Relaxed structures: Mg2Pd

In Mg2Pd, every Pd atom was replaced by Cu or Rh. Each began in the structure of Mg2Pd, and the atoms and the lattice relaxed within its symmetry.

Mg2Pd (P-3m1), relaxed in PBEsol (our DFT code):
{"group": "P-3m1", "cell": {"a": 4.566, "c": 5.702}, "sites": [["Mg", "1a", 0, 0, 0], ["Mg", "1b", 0, 0, 0.5], ["Mg", "2d", "1/3", "2/3", 0.2113], ["Pd", "2d", "1/3", "2/3", 0.7029]]}

Mg2Pd (P-3m1), relaxed in AM05 (VASP):
{"group": "P-3m1", "cell": {"a": 4.572, "c": 5.707}, "sites": [["Mg", "1a", 0, 0, 0], ["Mg", "1b", 0, 0, 0.5], ["Mg", "2d", "1/3", "2/3", 0.2089], ["Pd", "2d", "1/3", "2/3", 0.6996]]}

Mg2Pd (P-3m1), relaxed in r2SCAN+rVV10 (our DFT code):
{"group": "P-3m1", "cell": {"a": 4.563, "c": 5.708}, "sites": [["Mg", "1a", 0, 0, 0], ["Mg", "1b", 0, 0, 0.5], ["Mg", "2d", "1/3", "2/3", 0.2086], ["Pd", "2d", "1/3", "2/3", 0.6997]]}

Mg2Pd (P-3m1), relaxed in MS1 (VASP):
{"group": "P-3m1", "cell": {"a": 4.582, "c": 5.734}, "sites": [["Mg", "1a", 0, 0, 0], ["Mg", "1b", 0, 0, 0.5], ["Mg", "2d", "1/3", "2/3", 0.2129], ["Pd", "2d", "1/3", "2/3", 0.7042]]}

Mg2Cu (P63/mmc), unstable to distortion according to a learned potential, relaxed in r2SCAN (our DFT code):
{"group": "P6_3/mmc", "cell": {"a": 4.59, "c": 5.715}, "sites": [["Cu", "2d", "1/3", "2/3", 0.75], ["Mg", "2a", 0, 0, 0], ["Mg", "2c", "1/3", "2/3", 0.25]]}

Mg2Cu (P63/mmc), unstable to distortion according to a learned potential, relaxed in PBEsol (our DFT code):
{"group": "P6_3/mmc", "cell": {"a": 4.574, "c": 5.704}, "sites": [["Cu", "2d", "1/3", "2/3", 0.75], ["Mg", "2a", 0, 0, 0], ["Mg", "2c", "1/3", "2/3", 0.25]]}

Mg2Cu (P63/mmc), unstable to distortion according to a learned potential, relaxed in AM05 (VASP):
{"group": "P6_3/mmc", "cell": {"a": 4.592, "c": 5.71}, "sites": [["Cu", "2d", "1/3", "2/3", 0.75], ["Mg", "2a", 0, 0, 0], ["Mg", "2c", "1/3", "2/3", 0.25]]}

Mg2Cu (P63/mmc), unstable to distortion according to a learned potential, relaxed in r2SCAN+rVV10 (our DFT code):
{"group": "P6_3/mmc", "cell": {"a": 4.578, "c": 5.694}, "sites": [["Cu", "2d", "1/3", "2/3", 0.75], ["Mg", "2a", 0, 0, 0], ["Mg", "2c", "1/3", "2/3", 0.25]]}

Mg2Cu (P63/mmc), unstable to distortion according to a learned potential, relaxed in MS1 (VASP):
{"group": "P6_3/mmc", "cell": {"a": 4.594, "c": 5.717}, "sites": [["Cu", "2d", "1/3", "2/3", 0.75], ["Mg", "2a", 0, 0, 0], ["Mg", "2c", "1/3", "2/3", 0.25]]}

Mg2Rh (P-3m1), relaxed in PBEsol (our DFT code):
{"group": "P-3m1", "cell": {"a": 4.488, "c": 5.564}, "sites": [["Mg", "1a", 0, 0, 0], ["Mg", "1b", 0, 0, 0.5], ["Mg", "2d", "1/3", "2/3", 0.2044], ["Rh", "2d", "1/3", "2/3", 0.6907]]}

Mg2Rh (P-3m1), relaxed in AM05 (VASP):
{"group": "P-3m1", "cell": {"a": 4.496, "c": 5.571}, "sites": [["Mg", "1a", 0, 0, 0], ["Mg", "1b", 0, 0, 0.5], ["Mg", "2d", "1/3", "2/3", 0.2035], ["Rh", "2d", "1/3", "2/3", 0.6895]]}

Mg2Rh (P-3m1), relaxed in r2SCAN+rVV10 (our DFT code):
{"group": "P-3m1", "cell": {"a": 4.484, "c": 5.567}, "sites": [["Mg", "1a", 0, 0, 0], ["Mg", "1b", 0, 0, 0.5], ["Mg", "2d", "1/3", "2/3", 0.2041], ["Rh", "2d", "1/3", "2/3", 0.6902]]}

Mg2Rh (P-3m1), relaxed in MS1 (VASP):
{"group": "P-3m1", "cell": {"a": 4.508, "c": 5.59}, "sites": [["Mg", "1a", 0, 0, 0], ["Mg", "1b", 0, 0, 0.5], ["Mg", "2d", "1/3", "2/3", 0.2049], ["Rh", "2d", "1/3", "2/3", 0.6892]]}

Mg2Cu (P63/mmc), held on the lattice of Mg2Pd, relaxed in r2SCAN (our DFT code):
{"group": "P6_3/mmc", "cell": {"a": 4.58, "c": 5.728}, "sites": [["Cu", "2d", "1/3", "2/3", 0.75], ["Mg", "2a", 0, 0, 0], ["Mg", "2c", "1/3", "2/3", 0.25]]}

Mg2Cu (P63/mmc), held on the lattice of Mg2Pd, relaxed in PBEsol (our DFT code):
{"group": "P6_3/mmc", "cell": {"a": 4.566, "c": 5.702}, "sites": [["Cu", "2d", "1/3", "2/3", 0.75], ["Mg", "2a", 0, 0, 0], ["Mg", "2c", "1/3", "2/3", 0.25]]}

Mg2Cu (P63/mmc), held on the lattice of Mg2Pd, relaxed in AM05 (VASP):
{"group": "P6_3/mmc", "cell": {"a": 4.572, "c": 5.708}, "sites": [["Cu", "2d", "1/3", "2/3", 0.75], ["Mg", "2a", 0, 0, 0], ["Mg", "2c", "1/3", "2/3", 0.25]]}

Mg2Cu (P63/mmc), held on the lattice of Mg2Pd, relaxed in r2SCAN+rVV10 (our DFT code):
{"group": "P6_3/mmc", "cell": {"a": 4.563, "c": 5.708}, "sites": [["Cu", "2d", "1/3", "2/3", 0.75], ["Mg", "2a", 0, 0, 0], ["Mg", "2c", "1/3", "2/3", 0.25]]}

Mg2Cu (P63/mmc), held on the lattice of Mg2Pd, relaxed in MS1 (VASP):
{"group": "P6_3/mmc", "cell": {"a": 4.582, "c": 5.734}, "sites": [["Cu", "2d", "1/3", "2/3", 0.75], ["Mg", "2a", 0, 0, 0], ["Mg", "2c", "1/3", "2/3", 0.25]]}
